Relaxed structures: Ni4AlGe

In Ni4AlGe, one Al atom in 4 was replaced by In or Tl. All runs used one cell of 24 atoms, in which the atoms and the lattice relaxed.

Ni4AlGe (Pmc21), relaxed in r2SCAN:
{"group": "Pmc2_1", "cell": {"a": 3.761, "b": 7.288, "c": 4.96}, "sites": [["Al", "2a", 0, 0.3591, 0.868], ["Ge", "2b", 0.5, 0.1511, 0.2344], ["Ni", "2a", 0, 0.0314, 0.9981], ["Ni", "2a", 0, 0.313, 0.3901], ["Ni", "2b", 0.5, 0.1784, 0.7124], ["Ni", "2b", 0.5, 0.4794, 0.1226]]}

Ni4AlGe (Pmc21), relaxed in PBEsol:
{"group": "Pmc2_1", "cell": {"a": 3.753, "b": 7.279, "c": 4.951}, "sites": [["Al", "2a", 0, 0.3587, 0.8686], ["Ge", "2b", 0.5, 0.151, 0.2338], ["Ni", "2a", 0, 0.0305, 0.9977], ["Ni", "2a", 0, 0.313, 0.3901], ["Ni", "2b", 0.5, 0.1779, 0.7124], ["Ni", "2b", 0.5, 0.4799, 0.1231]]}

Ni4AlGe (Pmc21), relaxed in HSE06:
{"group": "Pmc2_1", "cell": {"a": 3.752, "b": 7.27, "c": 4.979}, "sites": [["Al", "2a", 0, 0.3615, 0.8615], ["Ge", "2b", 0.5, 0.1465, 0.2426], ["Ni", "2a", 0, 0.0381, 0.9983], ["Ni", "2a", 0, 0.3123, 0.3895], ["Ni", "2b", 0.5, 0.1816, 0.7133], ["Ni", "2b", 0.5, 0.4731, 0.1205]]}

Ni4AlGe (Pmc21), relaxed in HISS:
{"group": "Pmc2_1", "cell": {"a": 3.734, "b": 7.217, "c": 4.957}, "sites": [["Al", "2a", 0, 0.3621, 0.859], ["Ge", "2b", 0.5, 0.1454, 0.2456], ["Ni", "2a", 0, 0.0396, 0.0004], ["Ni", "2a", 0, 0.3117, 0.3884], ["Ni", "2b", 0.5, 0.1824, 0.7143], ["Ni", "2b", 0.5, 0.471, 0.1181]]}

In substituting for Al in Ni4AlGe (Pmc21), 1 in 4, relaxed in r2SCAN:
24
Lattice="-3.7936 0.0188 -5.0108 3.7936 0.0188 -5.0108 0 -7.3486 0.0276" pbc="T T T"
Ni 0 -2.186 -9.451
In 0 -4.689 -9.305
Ni 0 -0.214 -7.534
Al 0 -2.611 -6.874
Ni 0 -5.059 -6.821
Ge -1.904 -6.224 -6.156
Ge 1.904 -6.224 -6.156
Ni -1.884 -1.274 -6.092
Ni 1.884 -1.274 -6.092
Ni -1.845 -3.756 -5.648
Ni 1.845 -3.756 -5.648
Ni 0 -7.107 -4.995
Ni 0 -2.277 -4.487
Al 0 -4.689 -4.328
Ge -1.878 -1.11 -3.691
Ge 1.878 -1.11 -3.691
Ni -1.821 -6.091 -3.501
Ni 1.821 -6.091 -3.501
Ni -1.831 -3.472 -3.097
Ni 1.831 -3.472 -3.097
Ni 0 -0.235 -2.5
Ni 0 -5.037 -1.962
Al 0 -2.614 -1.803
Ni 0 -7.175 -0.001

In substituting for Al in Ni4AlGe (Pmc21), 1 in 4, relaxed in PBEsol:
24
Lattice="-3.7851 0.0196 -4.9977 3.7851 0.0196 -4.9977 0 -7.3367 0.0288" pbc="T T T"
Ni 0 -2.183 -9.425
In 0 -4.681 -9.285
Ni 0 -0.207 -7.512
Al 0 -2.605 -6.857
Ni 0 -5.051 -6.809
Ge -1.9 -6.213 -6.135
Ge 1.9 -6.213 -6.135
Ni -1.881 -1.268 -6.076
Ni 1.881 -1.268 -6.076
Ni -1.842 -3.747 -5.634
Ni 1.842 -3.747 -5.634
Ni 0 -7.102 -4.979
Ni 0 -2.273 -4.473
Al 0 -4.683 -4.32
Ge -1.873 -1.106 -3.678
Ge 1.873 -1.106 -3.678
Ni -1.82 -6.08 -3.492
Ni 1.82 -6.08 -3.492
Ni -1.829 -3.471 -3.092
Ni 1.829 -3.471 -3.092
Ni 0 -0.226 -2.491
Ni 0 -5.029 -1.956
Al 0 -2.607 -1.801
Ni 0 -7.166 0.006

In substituting for Al in Ni4AlGe (Pmc21), 1 in 4, relaxed in HSE06:
24
Lattice="-3.7834 0.0179 -5.0277 3.7834 0.0179 -5.0277 0 -7.3382 0.0264" pbc="T T T"
Ni 0 -2.179 -9.486
In 0 -4.671 -9.314
Ni 0 -0.261 -7.556
Al 0 -2.626 -6.872
Ni 0 -5.065 -6.839
Ge -1.903 -6.246 -6.209
Ge 1.903 -6.246 -6.209
Ni -1.881 -1.293 -6.115
Ni 1.881 -1.293 -6.115
Ni -1.836 -3.792 -5.665
Ni 1.836 -3.792 -5.665
Ni 0 -7.052 -5.011
Ni 0 -2.269 -4.509
Al 0 -4.665 -4.315
Ge -1.873 -1.077 -3.742
Ge 1.873 -1.077 -3.742
Ni -1.814 -6.064 -3.511
Ni 1.814 -6.064 -3.511
Ni -1.826 -3.42 -3.106
Ni 1.826 -3.42 -3.106
Ni 0 -0.284 -2.508
Ni 0 -5.033 -1.959
Al 0 -2.63 -1.778
Ni 0 -7.125 0

In substituting for Al in Ni4AlGe (Pmc21), 1 in 4, relaxed in HISS:
24
Lattice="-3.765 0.0157 -5.0041 3.765 0.0157 -5.0041 0 -7.2866 0.0233" pbc="T T T"
Ni 0 -2.164 -9.438
In 0 -4.639 -9.264
Ni 0 -0.272 -7.53
Ni 0 -5.036 -6.807
Al 0 -2.613 -6.827
Ge -1.894 -6.211 -6.196
Ge 1.894 -6.211 -6.196
Ni -1.872 -1.291 -6.092
Ni 1.872 -1.291 -6.092
Ni -1.826 -3.783 -5.628
Ni 1.826 -3.783 -5.628
Ni 0 -6.992 -5
Ni 0 -2.25 -4.482
Al 0 -4.63 -4.282
Ge -1.865 -1.064 -3.74
Ge 1.865 -1.064 -3.74
Ni -1.805 -6.017 -3.501
Ni 1.805 -6.017 -3.501
Ni -1.82 -3.383 -3.083
Ni 1.82 -3.383 -3.083
Ni 0 -0.297 -2.507
Ni 0 -5.003 -1.94
Al 0 -2.616 -1.76
Ni 0 -7.063 -0.013

Tl substituting for Al in Ni4AlGe (Pmc21), 1 in 4, relaxed in r2SCAN:
24
Lattice="-3.8042 0.0161 -5.0299 3.8042 0.0161 -5.0299 0 -7.3668 0.0236" pbc="T T T"
Ni 0 -2.174 -9.482
Tl 0 -4.702 -9.316
Ni 0 -0.23 -7.566
Al 0 -2.621 -6.89
Ni 0 -5.087 -6.81
Ge -1.909 -6.261 -6.206
Ge 1.909 -6.261 -6.206
Ni -1.89 -1.285 -6.117
Ni 1.89 -1.285 -6.117
Ni -1.842 -3.768 -5.678
Ni 1.842 -3.768 -5.678
Ni 0 -7.13 -5.026
Ni 0 -2.28 -4.508
Al 0 -4.696 -4.344
Ge -1.879 -1.113 -3.711
Ge 1.879 -1.113 -3.711
Ni -1.806 -6.122 -3.525
Ni 1.806 -6.122 -3.525
Ni -1.814 -3.461 -3.101
Ni 1.814 -3.461 -3.101
Ni 0 -0.235 -2.512
Ni 0 -5.048 -1.982
Al 0 -2.611 -1.802
Ni 0 -7.195 -0.016

Tl substituting for Al in Ni4AlGe (Pmc21), 1 in 4, relaxed in PBEsol:
24
Lattice="-3.7949 0.0183 -5.0146 3.7949 0.0183 -5.0146 0 -7.3548 0.0269" pbc="T T T"
Ni 0 -2.168 -9.451
Tl 0 -4.69 -9.296
Ni 0 -0.219 -7.541
Al 0 -2.614 -6.874
Ni 0 -5.077 -6.797
Ge -1.905 -6.246 -6.175
Ge 1.905 -6.246 -6.175
Ni -1.885 -1.277 -6.097
Ni 1.885 -1.277 -6.097
Ni -1.838 -3.757 -5.661
Ni 1.838 -3.757 -5.661
Ni 0 -7.123 -5.004
Ni 0 -2.275 -4.494
Al 0 -4.691 -4.334
Ge -1.873 -1.109 -3.694
Ge 1.873 -1.109 -3.694
Ni -1.807 -6.109 -3.51
Ni 1.807 -6.109 -3.51
Ni -1.812 -3.461 -3.095
Ni 1.812 -3.461 -3.095
Ni 0 -0.225 -2.501
Ni 0 -5.04 -1.974
Al 0 -2.606 -1.798
Ni 0 -7.187 -0.004

Tl substituting for Al in Ni4AlGe (Pmc21), 1 in 4, relaxed in HSE06:
24
Lattice="-3.7873 0.0167 -5.0481 3.7873 0.0167 -5.0481 0 -7.3633 0.0247" pbc="T T T"
Ni 0 -2.168 -9.524
Tl 0 -4.686 -9.331
Ni 0 -0.275 -7.587
Al 0 -2.637 -6.895
Ni 0 -5.097 -6.832
Ge -1.907 -6.282 -6.249
Ge 1.907 -6.282 -6.249
Ni -1.883 -1.299 -6.14
Ni 1.883 -1.299 -6.14
Ni -1.83 -3.802 -5.701
Ni 1.83 -3.802 -5.701
Ni 0 -7.08 -5.036
Ni 0 -2.274 -4.537
Al 0 -4.68 -4.336
Ge -1.87 -1.082 -3.761
Ge 1.87 -1.082 -3.761
Ni -1.799 -6.103 -3.524
Ni 1.799 -6.103 -3.524
Ni -1.806 -3.413 -3.115
Ni 1.806 -3.413 -3.115
Ni 0 -0.283 -2.515
Ni 0 -5.045 -1.98
Al 0 -2.63 -1.78
Ni 0 -7.153 -0.007

Tl substituting for Al in Ni4AlGe (Pmc21), 1 in 4, relaxed in HISS:
24
Lattice="-3.7709 0.0152 -5.024 3.7709 0.0152 -5.024 0 -7.3102 0.0225" pbc="T T T"
Ni 0 -2.15 -9.474
Tl 0 -4.652 -9.281
Ni 0 -0.283 -7.561
Ni 0 -5.066 -6.799
Al 0 -2.622 -6.847
Ge -1.898 -6.244 -6.233
Ge 1.898 -6.244 -6.233
Ni -1.875 -1.296 -6.117
Ni 1.875 -1.296 -6.117
Ni -1.82 -3.791 -5.662
Ni 1.82 -3.791 -5.662
Ni 0 -7.02 -5.025
Ni 0 -2.254 -4.507
Al 0 -4.643 -4.301
Ge -1.863 -1.068 -3.759
Ge 1.863 -1.068 -3.759
Ni -1.791 -6.054 -3.513
Ni 1.791 -6.054 -3.513
Ni -1.802 -3.375 -3.091
Ni 1.802 -3.375 -3.091
Ni 0 -0.296 -2.516
Ni 0 -5.017 -1.959
Al 0 -2.617 -1.761
Ni 0 -7.092 -0.022
